Relaxed structures: CrTe2

Sheets with different numbers of (0001) layers were taken from layered CrTe2, stacked as in the bulk. Each sheet stands free in vacuum, and its atoms and in-plane lattice relaxed.

A sheet of CrTe2 (P-3m1), 4 layers, spin-polarized, relaxed in rVV10:
12
Lattice="3.8453 0 0 -1.9226 3.3301 0 0 0 34.6121" pbc="T T F"
Te 0 2.22 6.403
Cr 0 0 7.998
Te 1.923 1.11 9.581
Te 0 2.22 12.633
Cr 0 0 14.203
Te 1.923 1.11 15.768
Te 0 2.22 18.844
Cr 0 0 20.41
Te 1.923 1.11 21.979
Te 0 2.22 25.031
Cr 0 0 26.614
Te 1.923 1.11 28.209
